Orthorhombic Sn3SiO8 from first principles

The starting structure is that of SnO2 (Imma), with 1/4 of the Sn replaced by Si in one ordered arrangement.

Structure relaxed by PBEsol in the program VASP. Also run on that structure: the hybrid HSE06@PBE (GPAW) and rSCAN (VASP). Relaxed separately: the machine-learned potential MACE-MPA-0.

Property | Method and value
Band gap (eV) | PBEsol gives 1.39, HSE06@PBE gives 3.27, rSCAN gives 2.08
Formation energy (eV/atom) | PBEsol gives −1.952, MACE-MPA-0 gives −1.981
Volume per atom (Å³) | PBEsol gives 11.08, MACE-MPA-0 gives 11.38
Mean static permittivity | PBEsol gives 14.7
Bulk modulus (GPa) | PBEsol gives 205, MACE-MPA-0 gives 188
Harmonic-mean electron mass (m_e) | PBEsol gives 0.217, rSCAN gives 0.242
Harmonic-mean hole mass (m_e) | PBEsol gives 1.38, rSCAN gives 1.44
Mean electronic permittivity | PBEsol gives 4.36

In PBEsol the gap is direct; the valence edge is mainly O p; the conduction edge is mainly Sn s and O s.

At 0 K, PBEsol finds no imaginary vibration at the zone centre.

data_Sn3SiO8
_symmetry_space_group_name_H-M 'Immm'
_symmetry_Int_Tables_number 71
_cell_length_a 6.168
_cell_length_b 6.557
_cell_length_c 6.574
_cell_angle_alpha 90
_cell_angle_beta 90
_cell_angle_gamma 90
loop_
_atom_site_label
_atom_site_fract_x
_atom_site_fract_y
_atom_site_fract_z
O1 0.2801 0.3177 0
O2 0.5 0 0.199
O3 0 0 0.2083
Si1 0 0 0.5
Sn1 0 0.5 0
Sn2 0.25 0 0

Si has 6 O at 1.81 to 1.92 Å; Sn has 6 O at 1.98 to 2.10 Å.

Computing times, on virtual CPUs of a shared server
Method | k-points | One run
PBEsol (VASP) | 6×6×6 | not given
rSCAN (VASP) | 6×6×6 | not given
HSE06@PBE (GPAW) | 3×3×3 | 3 min on 4 CPUs
MACE-MPA-0 | n/a | 1.1 s on 1 CPU
One run is the wall time to compute the 12-atom cell from scratch, at fixed geometry with those k-points, plus any analysis of its bands, orbitals and charges, which differs between methods.